Relaxed structures: TaRu2Fe

One point defect at a time was put into TaRu2Fe: Ru vacancy; Fe-on-Ta antisite; Ru-on-Ta antisite. The perfect cell has 32 atoms. Its lattice was held, and the atoms relaxed.

TaRu2Fe (Fm-3m), spin-polarized, relaxed in r2SCAN (VASP):
{"group": "Fm-3m", "cell": {"a": 6.152}, "sites": [["Fe", "4b", 0, 0, 0.5], ["Ru", "8c", 0.25, 0.25, 0.25], ["Ta", "4a", 0, 0, 0]]}

A neutral Ru vacancy in TaRu2Fe (Fm-3m), 32-atom cell, spin-polarized, relaxed in r2SCAN (VASP):
{"group": "F-43m", "cell": {"a": 12.305}, "sites": [["Fe", "16e", 0.1226, 0.1226, 0.8774], ["Fe", "16e", 0.1252, 0.1252, 0.3748], ["Ru", "4b", 0, 0, 0.5], ["Ru", "4c", 0.25, 0.25, 0.25], ["Ru", "4d", 0.25, 0.25, 0.75], ["Ru", "24f", 0, 0, 0.2501], ["Ru", "24g", 0.0005, 0.25, 0.25], ["Ta", "16e", 0.1217, 0.1217, 0.1217], ["Ta", "16e", 0.1258, 0.1258, 0.6258]]}

A neutral Ru vacancy in TaRu2Fe (Fm-3m), 32-atom cell, spin-polarized, relaxed in PBEsol (Quantum ESPRESSO):
{"group": "F-43m", "cell": {"a": 12.205}, "sites": [["Fe", "16e", 0.1227, 0.1227, 0.8773], ["Fe", "16e", 0.1253, 0.1253, 0.3747], ["Ru", "4b", 0, 0, 0.5], ["Ru", "4c", 0.25, 0.25, 0.25], ["Ru", "4d", 0.25, 0.25, 0.75], ["Ru", "24f", 0, 0, 0.251], ["Ru", "24g", 0.0008, 0.25, 0.25], ["Ta", "16e", 0.1208, 0.3792, 0.3792], ["Ta", "16e", 0.1258, 0.1258, 0.6258]]}

A neutral Fe-on-Ta antisite in TaRu2Fe (Fm-3m), 32-atom cell, spin-polarized, relaxed in r2SCAN (VASP):
{"group": "Fm-3m", "cell": {"a": 12.305}, "sites": [["Fe", "4a", 0, 0, 0], ["Fe", "8c", 0.25, 0.25, 0.25], ["Fe", "24e", 0, 0, 0.248], ["Ru", "32f", 0.1236, 0.1236, 0.1236], ["Ru", "32f", 0.125, 0.125, 0.375], ["Ta", "4b", 0, 0, 0.5], ["Ta", "24d", 0, 0.25, 0.25]]}

A neutral Fe-on-Ta antisite in TaRu2Fe (Fm-3m), 32-atom cell, spin-polarized, relaxed in PBEsol (Quantum ESPRESSO):
{"group": "Fm-3m", "cell": {"a": 12.205}, "sites": [["Fe", "4a", 0, 0, 0], ["Fe", "8c", 0.25, 0.25, 0.25], ["Fe", "24e", 0, 0, 0.2484], ["Ru", "32f", 0.1231, 0.1231, 0.1231], ["Ru", "32f", 0.1249, 0.1249, 0.3751], ["Ta", "4b", 0, 0, 0.5], ["Ta", "24d", 0, 0.25, 0.25]]}

A neutral Ru-on-Ta antisite in TaRu2Fe (Fm-3m), 32-atom cell, spin-polarized, relaxed in r2SCAN (VASP):
{"group": "Fm-3m", "cell": {"a": 12.305}, "sites": [["Fe", "8c", 0.25, 0.25, 0.25], ["Fe", "24e", 0, 0, 0.2486], ["Ru", "4a", 0, 0, 0], ["Ru", "32f", 0.1244, 0.1244, 0.1244], ["Ru", "32f", 0.1249, 0.1249, 0.3751], ["Ta", "4b", 0, 0, 0.5], ["Ta", "24d", 0, 0.25, 0.25]]}

A neutral Ru-on-Ta antisite in TaRu2Fe (Fm-3m), 32-atom cell, spin-polarized, relaxed in PBEsol (Quantum ESPRESSO) (doubtful):
{"group": "Fm-3m", "cell": {"a": 12.205}, "sites": [["Fe", "8c", 0.25, 0.25, 0.25], ["Fe", "24e", 0, 0, 0.2442], ["Ru", "4a", 0, 0, 0], ["Ru", "32f", 0.1249, 0.1249, 0.3751], ["Ru", "32f", 0.1257, 0.1257, 0.1257], ["Ta", "4b", 0, 0, 0.5], ["Ta", "24d", 0, 0.25, 0.25]]}
